Relaxed structures: Ba3SrMo4O16

In Ba3SrMo4O16, one O atom in 32 (site 16 of 16) was replaced by N or F. All runs used one cell of 48 atoms, in which the atoms and the lattice relaxed.

N substituting for O (site 16 of 16) in Ba3SrMo4O16 (P1), 1 in 32, spin-polarized, relaxed in r2SCAN:
48
Lattice="-2.213 2.286 6.6989 -0.6425 8.4688 -6.7077 -9.4138 -5.3898 0.013" pbc="T T T"
Mo -5.853 4.307 -5.516
O -4.419 5.371 -5.506
O -7.303 5.277 -5.141
O -8.465 2.211 -5.02
O -1.874 7.347 -4.657
Mo -9.938 3.107 -4.634
N -5.607 3.023 -4.222
Ba -4.445 7.46 -3.76
O -1.892 4.567 -3.675
O -9.678 3.854 -3.05
Ba -7.035 1 -2.911
O -5.83 5.425 -2.537
Mo -1.654 5.292 -2.072
O -9.644 0.957 -2.036
O -3.074 6.273 -1.668
O -4.104 3.251 -1.544
O -6.939 3.187 -1.165
Mo -5.531 4.259 -1.232
O -1.39 3.999 -0.885
O -2.796 9.371 -0.897
Ba -8.175 -2.165 -0.43
Ba -9.591 3.195 -0.42
O -6.92 0.323 -0.296
O -8.308 5.673 -0.31
O -3.863 -0.224 0.313
O -5.27 5.154 0.276
Sr -2.716 2.135 0.422
Sr -4.15 7.532 0.424
O -9.646 -4.061 0.918
O -11.083 1.319 0.9
O -5.219 2.198 1.21
Mo -6.644 1.138 1.25
O -8.075 2.122 1.621
O -9.227 -0.845 1.682
O -2.642 4.242 2.022
Mo -10.724 0.019 2.055
O -6.375 -0.111 2.474
Ba -5.207 4.335 2.935
O -2.665 1.491 3.028
O -10.492 0.765 3.642
Ba -7.799 -2.085 3.743
O -6.626 2.372 4.232
Mo -2.412 2.205 4.634
O -10.397 -2.138 4.665
O -3.824 3.194 5.045
O -4.888 0.188 5.169
O -7.728 0.081 5.528
Mo -6.327 1.174 5.496

N substituting for O (site 16 of 16) in Ba3SrMo4O16 (P1), 1 in 32, spin-polarized, relaxed in PBEsol:
48
Lattice="-2.1917 2.2723 6.6323 -0.6477 8.4101 -6.6421 -9.3425 -5.3487 0.0035" pbc="T T T"
Mo -5.824 4.279 -5.451
O -4.387 5.347 -5.453
O -7.287 5.243 -5.093
O -8.388 2.195 -4.97
Mo -9.868 3.09 -4.597
O -1.871 7.283 -4.603
N -5.575 3.026 -4.144
O -1.874 4.521 -3.653
Ba -4.416 7.414 -3.73
O -9.615 3.852 -3.017
Ba -6.985 0.999 -2.892
O -5.797 5.389 -2.549
Mo -1.642 5.26 -2.054
O -9.569 0.978 -2.032
O -3.073 6.232 -1.66
O -4.055 3.223 -1.54
O -6.896 3.146 -1.163
Mo -5.491 4.223 -1.24
O -1.371 3.975 -0.858
O -2.773 9.311 -0.872
Ba -8.115 -2.144 -0.429
Ba -9.523 3.18 -0.422
O -6.866 0.309 -0.312
O -8.245 5.61 -0.31
O -3.837 -0.214 0.317
O -5.239 5.123 0.266
Sr -2.691 2.122 0.415
Sr -4.122 7.482 0.416
O -9.574 -4.031 0.877
O -11.002 1.316 0.863
Mo -6.594 1.132 1.233
O -5.172 2.196 1.192
O -8.029 2.117 1.597
O -9.145 -0.842 1.669
Mo -10.646 0.024 2.029
O -2.636 4.203 2.011
O -6.322 -0.115 2.46
Ba -5.18 4.311 2.893
O -2.632 1.468 2.982
O -10.418 0.785 3.612
Ba -7.739 -2.068 3.707
O -6.585 2.361 4.169
O -10.311 -2.094 4.602
Mo -2.39 2.197 4.584
O -3.813 3.178 4.982
O -4.832 0.186 5.108
Mo -6.278 1.165 5.436
O -7.673 0.063 5.473

F substituting for O (site 16 of 16) in Ba3SrMo4O16 (P1), 1 in 32, spin-polarized, relaxed in r2SCAN:
48
Lattice="-2.1733 2.3304 6.7176 -0.6474 8.3243 -6.6265 -9.4533 -5.3803 -0.094" pbc="T T T"
Mo -5.843 4.381 -5.868
O -4.35 5.284 -5.413
O -7.376 5.1 -5.152
O -8.509 2.074 -5.056
Mo -9.976 2.982 -4.678
O -1.866 7.211 -4.567
F -5.611 2.951 -4.419
Ba -4.433 7.328 -3.667
O -1.869 4.465 -3.599
O -9.717 3.731 -3.096
Ba -7.061 1.005 -3
O -5.863 5.403 -2.434
O -9.636 0.87 -2.08
Mo -1.625 5.222 -2.011
O -4.131 3.227 -1.55
O -3.031 6.219 -1.6
O -6.945 3.088 -1.187
Mo -5.567 4.207 -1.178
O -1.38 3.949 -0.806
O -2.79 9.314 -0.798
Ba -8.201 -2.194 -0.49
Ba -9.611 3.144 -0.457
O -8.359 5.515 -0.427
O -6.853 0.257 -0.347
O -3.809 -0.199 0.322
O -5.298 5.091 0.342
Sr -2.708 2.157 0.453
Sr -4.088 7.458 0.525
O -9.713 -4.057 0.785
O -11.094 1.289 0.875
Mo -6.627 1.107 1.196
O -5.222 2.196 1.196
O -9.269 -0.881 1.615
O -8.068 2.069 1.575
Mo -10.736 0.007 2.042
O -2.651 4.257 2.135
O -6.356 -0.119 2.439
Ba -5.274 4.346 2.947
O -2.668 1.505 3.037
Ba -7.8 -2.133 3.598
O -10.417 0.787 3.602
O -6.737 2.241 4.293
O -10.451 -2.072 4.526
Mo -2.425 2.262 4.625
O -3.854 3.238 5.025
O -4.835 0.268 5.197
Mo -6.297 1.157 5.606
O -7.576 -0.125 5.854

F substituting for O (site 16 of 16) in Ba3SrMo4O16 (P1), 1 in 32, spin-polarized, relaxed in PBEsol:
48
Lattice="-2.1499 2.3167 6.6625 -0.647 8.2604 -6.5691 -9.3818 -5.3433 -0.105" pbc="T T T"
Mo -5.814 4.354 -5.837
O -4.324 5.251 -5.367
O -7.346 5.047 -5.11
O -8.433 2.044 -5.019
Mo -9.9 2.957 -4.645
O -1.863 7.147 -4.515
F -5.569 2.932 -4.394
O -1.854 4.419 -3.583
Ba -4.401 7.277 -3.631
O -9.641 3.719 -3.067
Ba -7.008 0.99 -2.985
O -5.831 5.366 -2.427
O -9.553 0.88 -2.08
Mo -1.61 5.187 -1.998
O -3.02 6.18 -1.589
O -4.086 3.206 -1.543
O -6.898 3.039 -1.177
Mo -5.529 4.173 -1.167
O -1.357 3.919 -0.786
O -2.759 9.246 -0.773
Ba -8.14 -2.179 -0.493
Ba -9.539 3.114 -0.462
O -6.781 0.227 -0.368
O -8.287 5.451 -0.435
O -3.782 -0.186 0.336
Sr -2.686 2.145 0.449
O -5.257 5.064 0.35
Sr -4.06 7.409 0.519
O -9.639 -4.027 0.749
O -11.011 1.277 0.843
Mo -6.573 1.093 1.173
O -5.177 2.198 1.18
O -8.026 2.038 1.546
O -9.184 -0.888 1.599
Mo -10.652 0.003 2.021
O -2.638 4.214 2.13
O -6.299 -0.13 2.42
Ba -5.229 4.317 2.921
O -2.637 1.486 3.003
Ba -7.735 -2.115 3.569
O -10.335 0.799 3.577
O -6.692 2.236 4.231
O -10.357 -2.035 4.477
Mo -2.4 2.254 4.588
O -3.835 3.226 4.981
O -4.783 0.278 5.148
Mo -6.252 1.163 5.558
O -7.507 -0.156 5.806
